Crystal record: BaZrNi8Sn2 (Cmmm)

The starting structure is that of LaNi4Si (Cmmm), with Si replaced by Sn and La replaced by equal parts of Ba and Zr in one ordered arrangement.

How was it computed?
VASP relaxed the cell in PBE, with PBE PAW potentials (Ni, Zr_sv, Sn_d, Ba_sv), a 450 eV cutoff, Gaussian smearing of 0.1 eV. A copy was also relaxed with the machine-learned potential MACE-MPA-0.

Computing times, on virtual CPUs of a shared server
Method | k-points | One run
PBE (VASP) | 7×7×4 | 3 min on 4 CPUs
MACE-MPA-0 | n/a | under 1 s on 1 CPU
One run is the wall time to compute the 12-atom cell from scratch, at fixed geometry with those k-points, plus any analysis of its bands, orbitals and charges, which differs between methods.

The density of states is a broadened average over interpolated bands, and can be 20% or more from the value at the Fermi level itself. The properties listed below are for a state with no moment on Ni. The k-mesh alone can make changes of about 3% in the density of states, so its trend here is hardly resolved.

Where are the atoms?
The crystal is orthorhombic (Cmmm). Its primitive cell in fractional coordinates:
a, b, c = 5.156, 5.156, 8.316 Å; α, β, γ = 90°, 90°, 120.59°
Ni 0.316 0.684 0
Ni 0.684 0.316 0
Ni 0.5 0 0.2554
Ni 0 0.5 0.2554
Ni 0.3076 0.6924 0.5
Ni 0.6924 0.3076 0.5
Ni 0.5 0 0.7446
Ni 0 0.5 0.7446
Zr 0 0 0.5
Sn 0.5 0.5 0.2633
Sn 0.5 0.5 0.7367
Ba 0 0 0

What is known of its stability?
At 0 K, MACE-MPA-0 finds it unstable, with imaginary vibration at the zone centre (down to 44i cm⁻¹).

What does the calculation predict?
Property | PBE | MACE-MPA-0
Formation energy (eV/atom) | −0.150 | −0.140
Volume per atom (Å³) | 15.86 | 15.81
Bulk modulus (GPa) | n/a | 120
Density of states within 0.4 eV of E_F (states/eV per atom) | 0.94 | n/a

It has no band gap in PBE, and the states at the Fermi level are mainly Ni d.